Hexagonal AgAuIn4 from first principles

This crystal was derived from AgIn2 (P63/mmc) by making a 1 + 1 superlattice of Ag and Au (0001) planes.

Method
r2SCAN: meta-GGA DFT (our DFT code), gave the structure
HSE06: hybrid DFT (our DFT code), relaxed for itself
PBEsol: plane-wave DFT (our DFT code), relaxed for itself
PET-OMAD-S: machine-learned potential, relaxed for itself

Computing times, on virtual CPUs of a shared AMD EPYC server
Method | k-points | One run
r2SCAN (our DFT code) | 13×13×3 | 49 s on 1 CPU
r2SCAN (VASP) | 13×13×3 | not given
PBEsol (our DFT code) | 13×13×3 | 33 s on 1 CPU
r2SCAN+SOC (our DFT code) | 13×13×3 | 89 s on 1 CPU
HSE06 (our DFT code) | 12×12×3 | 37 s on 8 CPUs
HSE12s (our DFT code) | 12×12×3 | 56 s on 8 CPUs
PET-OMAD-S | n/a | 1.2 s on 1 CPU
One run is the wall time to compute the 6-atom cell from scratch, at fixed geometry with those k-points, plus any analysis of its bands, orbitals and charges, which differs between methods.

HSE06 tends to make a metal's bands too wide and its moments too large, so a GGA is often nearer to measurement. The density of states is a broadened average over interpolated bands, and can be 20% or more from the value at the Fermi level itself.

Structure
{"space_group": "P-6m2 (No. 187)", "abc_angstrom": [3.466, 3.466, 13.196], "angles": [90, 90, 120], "sites": [["Au", "1a", 0, 0, 0], ["Ag", "1b", 0, 0, 0.5], ["In", "2h", 0.3333, 0.6667, 0.1525], ["In", "2i", 0.6667, 0.3333, 0.3406]]}

Properties
Property | r2SCAN | HSE06 | PBEsol | PET-OMAD-S
Formation energy (eV/atom) | −0.069 | −0.066 | −0.048 | −0.034
Volume per atom (Å³) | 22.88 | 22.92 | 22.07 | 22.18
Bulk modulus (GPa) | n/a | 52 | 60 | 57
Density of states within 0.4 eV of E_F (states/eV per atom) | 0.34 | 0.28 | 0.34 | n/a

It has no band gap in r2SCAN. It has none in HSE06 or HSE12s either.

Stability
At 0 K, PBEsol finds no imaginary vibration at the zone centre, though PET-OMAD-S finds it unstable, with imaginary vibration in a supercell of 24 atoms (down to 51i cm⁻¹).